Relaxed structures: PdF3

Shear strain was applied to PdF3 between [1-100] and [11-20]. The strain is the decrease of the right angle between them, in hundredths of a radian. Only the atoms relaxed in the strained cells.

PdF3 (R-3c), relaxed in r2SCAN (our DFT code):
{"group": "R-3c", "cell": {"a": 5.095, "c": 14.148}, "sites": [["F", "18e", 0, 0.3647, 0.75], ["Pd", "6b", 0, 0, 0]]}

PdF3 (R-3c), relaxed in optB88-vdW (CP2K):
{"group": "R-3c", "cell": {"a": 4.951, "c": 14.426}, "sites": [["F", "18e", 0, 0.335, 0.25], ["Pd", "6b", 0, 0, 0]]}

PdF3 (R-3c), +1.8% shear strain between [1-100] and [11-20], relaxed in r2SCAN (our DFT code):
{"group": "P-1", "cell": {"a": 5.055, "b": 5.095, "c": 5.545, "alpha": 62.96, "beta": 63.04, "gamma": 60.78}, "sites": [["F", "2i", 0.117, 0.7485, 0.7504], ["F", "2i", 0.2468, 0.6156, 0.2509], ["F", "2i", 0.3878, 0.1134, 0.7505], ["Pd", "1a", 0, 0, 0], ["Pd", "1h", 0.5, 0.5, 0.5]]}

PdF3 (R-3c), +1.8% shear strain between [1-100] and [11-20], relaxed in PBEsol (our DFT code):
{"group": "P-1", "cell": {"a": 5.101, "b": 5.141, "c": 5.521, "alpha": 62.56, "beta": 62.64, "gamma": 60.78}, "sites": [["F", "2i", 0.1215, 0.7485, 0.7504], ["F", "2i", 0.2469, 0.6202, 0.2508], ["F", "2i", 0.3833, 0.1179, 0.7504], ["Pd", "1a", 0, 0, 0], ["Pd", "1h", 0.5, 0.5, 0.5]]}

PdF3 (R-3c), +3.6% shear strain between [1-100] and [11-20], relaxed in r2SCAN (our DFT code):
{"group": "P-1", "cell": {"a": 5.015, "b": 5.095, "c": 5.533, "alpha": 63.2, "beta": 63.36, "gamma": 61.56}, "sites": [["F", "2i", 0.1195, 0.7469, 0.7508], ["F", "2i", 0.2437, 0.6168, 0.2516], ["F", "2i", 0.39, 0.1124, 0.7507], ["Pd", "1a", 0, 0, 0], ["Pd", "1h", 0.5, 0.5, 0.5]]}

PdF3 (R-3c), +3.6% shear strain between [1-100] and [11-20], relaxed in PBEsol (our DFT code):
{"group": "P-1", "cell": {"a": 5.061, "b": 5.142, "c": 5.508, "alpha": 62.81, "beta": 62.97, "gamma": 61.56}, "sites": [["F", "2i", 0.1241, 0.7468, 0.7509], ["F", "2i", 0.2437, 0.6213, 0.2516], ["F", "2i", 0.3856, 0.1168, 0.7507], ["Pd", "1a", 0, 0, 0], ["Pd", "1h", 0.5, 0.5, 0.5]]}

PdF3 (R-3c), +5.4% shear strain between [1-100] and [11-20], relaxed in r2SCAN (our DFT code):
{"group": "P-1", "cell": {"a": 4.976, "b": 5.096, "c": 5.521, "alpha": 63.44, "beta": 63.69, "gamma": 62.34}, "sites": [["F", "2i", 0.1221, 0.7453, 0.7512], ["F", "2i", 0.2405, 0.6179, 0.2523], ["F", "2i", 0.3922, 0.1115, 0.751], ["Pd", "1a", 0, 0, 0], ["Pd", "1h", 0.5, 0.5, 0.5]]}

PdF3 (R-3c), +5.4% shear strain between [1-100] and [11-20], relaxed in PBEsol (our DFT code):
{"group": "P-1", "cell": {"a": 5.021, "b": 5.143, "c": 5.496, "alpha": 63.05, "beta": 63.3, "gamma": 62.34}, "sites": [["F", "2i", 0.1267, 0.7453, 0.7513], ["F", "2i", 0.2405, 0.6224, 0.2524], ["F", "2i", 0.3878, 0.1159, 0.751], ["Pd", "1a", 0, 0, 0], ["Pd", "1h", 0.5, 0.5, 0.5]]}

PdF3 (R-3c), +5.4% shear strain between [1-100] and [11-20], relaxed in optB88-vdW (CP2K):
{"group": "P-1", "cell": {"a": 4.835, "b": 4.952, "c": 5.56, "alpha": 64.44, "beta": 64.68, "gamma": 62.34}, "sites": [["F", "2i", 0.0886, 0.7513, 0.7459], ["F", "2i", 0.2465, 0.5861, 0.2456], ["F", "2i", 0.4201, 0.0849, 0.7502], ["Pd", "1a", 0, 0, 0], ["Pd", "1h", 0.5, 0.5, 0.5]]}
